Relaxed structures: Ba2YPaO6

In Ba2YPaO6 at 2.5 GPa, every Pa atom was replaced by Ta or Bi. Each began in the structure of Ba2YPaO6, and the atoms and the lattice relaxed at 2.5 GPa within its symmetry.

Ba2YPaO6 (Fm-3m), at 2.5 GPa, relaxed in LDA (our DFT code):
{"group": "Fm-3m", "cell": {"a": 8.617}, "sites": [["Ba", "8c", 0.25, 0.25, 0.25], ["O", "24e", 0, 0, 0.2473], ["Pa", "4a", 0, 0, 0], ["Y", "4b", 0, 0, 0.5]]}

Ba2YTaO6 (Fm-3m), at 2.5 GPa, relaxed in r2SCAN (our DFT code):
{"group": "Fm-3m", "cell": {"a": 8.414}, "sites": [["Ba", "8c", 0.25, 0.25, 0.25], ["O", "24e", 0, 0, 0.2361], ["Ta", "4a", 0, 0, 0], ["Y", "4b", 0, 0, 0.5]]}

Ba2YTaO6 (Fm-3m), at 2.5 GPa, relaxed in PBEsol (VASP):
{"group": "Fm-3m", "cell": {"a": 8.37}, "sites": [["Ba", "8c", 0.25, 0.25, 0.25], ["O", "24e", 0, 0, 0.237], ["Ta", "4a", 0, 0, 0], ["Y", "4b", 0, 0, 0.5]]}

Ba2YTaO6 (Fm-3m), at 2.5 GPa, relaxed in LDA (our DFT code):
{"group": "Fm-3m", "cell": {"a": 8.3}, "sites": [["Ba", "8c", 0.25, 0.25, 0.25], ["O", "24e", 0, 0, 0.237], ["Ta", "4a", 0, 0, 0], ["Y", "4b", 0, 0, 0.5]]}

Ba2YBiO6 (Fm-3m), at 2.5 GPa, relaxed in r2SCAN (our DFT code):
{"group": "Fm-3m", "cell": {"a": 8.551}, "sites": [["Ba", "8c", 0.25, 0.25, 0.25], ["Bi", "4a", 0, 0, 0], ["O", "24e", 0, 0, 0.243], ["Y", "4b", 0, 0, 0.5]]}

Ba2YBiO6 (Fm-3m), at 2.5 GPa, relaxed in PBEsol (VASP):
{"group": "Fm-3m", "cell": {"a": 8.512}, "sites": [["Ba", "8c", 0.25, 0.25, 0.25], ["Bi", "4a", 0, 0, 0], ["O", "24e", 0, 0, 0.2443], ["Y", "4b", 0, 0, 0.5]]}

Ba2YBiO6 (Fm-3m), at 2.5 GPa, relaxed in LDA (our DFT code):
{"group": "Fm-3m", "cell": {"a": 8.435}, "sites": [["Ba", "8c", 0.25, 0.25, 0.25], ["Bi", "4a", 0, 0, 0], ["O", "24e", 0, 0, 0.2442], ["Y", "4b", 0, 0, 0.5]]}
